Crystal record: ZnCdHg10Te12 (P1)

ZnCdHg10Te12 was derived from CdHg5Te6 (C2; itself made from HgTe by substitution) by replacing 50% of the Cd by Zn in an ordered pattern.

How was it computed?
Structure relaxed by PBEsol in the program VASP. Also run on that structure: the hybrid HSE06@PBE (GPAW).

Computing times, on virtual CPUs of a shared Intel Xeon server
Method | k-points | One run
PBEsol (VASP) | 3×3×2 | not given
GLLB-SC (GPAW) | 3×3×2 | 4.5 min on 8 CPUs
HSE06@PBE (GPAW) | 2×2×1 | 4.9 min on 8 CPUs
One run is the wall time to compute the 24-atom cell from scratch, at fixed geometry with those k-points, plus any analysis of its bands, orbitals and charges, which differs between methods.

Spin-orbit coupling is left out of the properties listed below, though the crystal holds Hg and Te.

Where are the atoms?
The crystal is triclinic (P1). Its primitive cell in extended XYZ format, in Å:
24
Lattice="2.7005 4.533 -7.2336 -2.7107 4.5339 7.2305 10.7797 -2.2784 0.1462" pbc="T T T"
Zn 10.771 0.421 0.135
Cd 0.001 7.041 -0.008
Te -0.546 4.208 6.19
Te 2.073 4.191 -0.997
Te 9.994 -0.336 -2.268
Te 9.945 4.226 -2.465
Te 4.723 2.764 1.928
Te 7.431 2.81 -5.351
Te 0.764 1.949 2.394
Te 0.847 6.5 2.592
Te 8.7 1.923 1.127
Te 8.608 6.443 1.168
Te 6.047 0.546 -1.731
Te 6.016 5.037 -1.772
Hg 5.417 2.198 4.916
Hg 8.162 2.154 -2.424
Hg 4.04 6.772 -1.066
Hg 3.988 2.213 -1.003
Hg 6.702 4.496 1.222
Hg 6.808 -0.076 1.169
Hg 2.625 4.424 2.563
Hg 5.338 4.486 -4.728
Hg 12.119 2.404 -3.467
Hg -1.34 4.666 3.593

What does the calculation predict?
Property | Method and value
Band gap (eV) | PBEsol gives 0.33, HSE06@PBE gives 0.75
Formation energy (eV/atom) | PBEsol gives −0.130
Volume per atom (Å³) | PBEsol gives 29.59

In PBEsol the gap is indirect; the valence edge is mainly Te p. Local-orbital PBEsol+D3(BJ) in the program SIESTA has no result, as its relaxation didn't settle in 14 steps.

What is known of its stability?
At 0 K, the machine-learned potential PET-OMAD-S finds no imaginary vibration at the zone centre.